Relaxed structures: MnO2

In MnO2, the spins of the Mn atoms were started parallel, alternating in sign from one plane of Mn to the next, or absent. The atoms, the lattice and the sizes of the moments relaxed in each state.

MnO2 (I4/m), spins ferromagnetic, relaxed in r2SCAN (VASP):
{"group": "I4/m", "cell": {"a": 9.725, "c": 2.856}, "sites": [["Mn", "8h", 0.1517, 0.6678, 0.5], ["O", "8h", 0.0424, 0.3362, 0.5], ["O", "8h", 0.1555, 0.7968, 0]]}

MnO2 (I4/m), spins ferromagnetic, relaxed in PBE (VASP):
{"group": "I4/m", "cell": {"a": 9.836, "c": 2.876}, "sites": [["Mn", "8h", 0.1518, 0.6675, 0.5], ["O", "8h", 0.0423, 0.3352, 0.5], ["O", "8h", 0.1558, 0.7961, 0]]}

MnO2 (I4/m), spins alternating (001) planes, relaxed in r2SCAN (VASP):
{"group": "I4/m", "cell": {"a": 9.706, "c": 2.854}, "sites": [["Mn", "8h", 0.151, 0.3323, 0.5], ["O", "8h", 0.0419, 0.6623, 0.5], ["O", "8h", 0.1556, 0.2037, 0]]}

MnO2 (I4/m), spins alternating (001) planes, relaxed in PBE (VASP):
{"group": "I4/m", "cell": {"a": 9.795, "c": 2.873}, "sites": [["Mn", "8h", 0.1509, 0.3325, 0.5], ["O", "8h", 0.0413, 0.6623, 0.5], ["O", "8h", 0.156, 0.2043, 0]]}

MnO2 (I4/m), no spin, relaxed in r2SCAN (VASP):
{"group": "I4/m", "cell": {"a": 9.811, "c": 2.669}, "sites": [["Mn", "8h", 0.1434, 0.6703, 0.5], ["O", "8h", 0.0383, 0.338, 0.5], ["O", "8h", 0.1609, 0.8004, 0]]}

MnO2 (I4/m), no spin, relaxed in PBE (VASP):
{"group": "I4/m", "cell": {"a": 9.912, "c": 2.695}, "sites": [["Mn", "8h", 0.1437, 0.6696, 0.5], ["O", "8h", 0.038, 0.3377, 0.5], ["O", "8h", 0.1611, 0.7997, 0]]}
